Relaxed structures: CoNi3Si2

Biaxial strain was applied to CoNi3Si2 in the (001) plane. Positive strain is tensile. Indices refer to the conventional cell of the ordered crystal (P21/m). The atoms and the rest of the lattice relaxed, so that the only stress is the imposed one.

CoNi3Si2 (P21/m), +1.2% biaxial strain in the (001) plane, relaxed in PBEsol (VASP):
{"group": "P2_1/m", "cell": {"a": 5.007, "b": 3.695, "c": 6.929, "beta": 90.26}, "sites": [["Co", "2e", 0.4565, 0.25, 0.2959], ["Ni", "2e", 0.042, 0.75, 0.7948], ["Ni", "2e", 0.1617, 0.75, 0.4391], ["Ni", "2e", 0.3282, 0.25, 0.9388], ["Si", "2e", 0.2212, 0.75, 0.116], ["Si", "2e", 0.2949, 0.25, 0.612]]}

CoNi3Si2 (P21/m), +2.4% biaxial strain in the (001) plane, relaxed in PBEsol (VASP):
{"group": "P2_1/m", "cell": {"a": 5.067, "b": 3.739, "c": 6.859, "beta": 90.29}, "sites": [["Co", "2e", 0.4596, 0.25, 0.2971], ["Ni", "2e", 0.0388, 0.75, 0.7964], ["Ni", "2e", 0.1614, 0.75, 0.4388], ["Ni", "2e", 0.3284, 0.25, 0.9385], ["Si", "2e", 0.2252, 0.75, 0.115], ["Si", "2e", 0.2911, 0.25, 0.6111]]}

CoNi3Si2 (P21/m), +3.6% biaxial strain in the (001) plane, relaxed in PBEsol (VASP):
{"group": "P2_1/m", "cell": {"a": 5.126, "b": 3.783, "c": 6.793, "beta": 90.4}, "sites": [["Co", "2e", 0.463, 0.25, 0.2981], ["Ni", "2e", 0.0354, 0.75, 0.7977], ["Ni", "2e", 0.1612, 0.75, 0.4383], ["Ni", "2e", 0.3285, 0.25, 0.938], ["Si", "2e", 0.2294, 0.75, 0.1135], ["Si", "2e", 0.2869, 0.25, 0.6097]]}

CoNi3Si2 (P21/m), +3.6% biaxial strain in the (001) plane, other dimensions held, relaxed in PBEsol (VASP):
{"group": "P2_1/m", "cell": {"a": 5.126, "b": 3.783, "c": 7.003, "beta": 90.23}, "sites": [["Co", "2e", 0.4584, 0.25, 0.3003], ["Ni", "2e", 0.04, 0.75, 0.799], ["Ni", "2e", 0.1602, 0.75, 0.4396], ["Ni", "2e", 0.3302, 0.25, 0.9397], ["Si", "2e", 0.2268, 0.75, 0.1174], ["Si", "2e", 0.2895, 0.25, 0.6134]]}
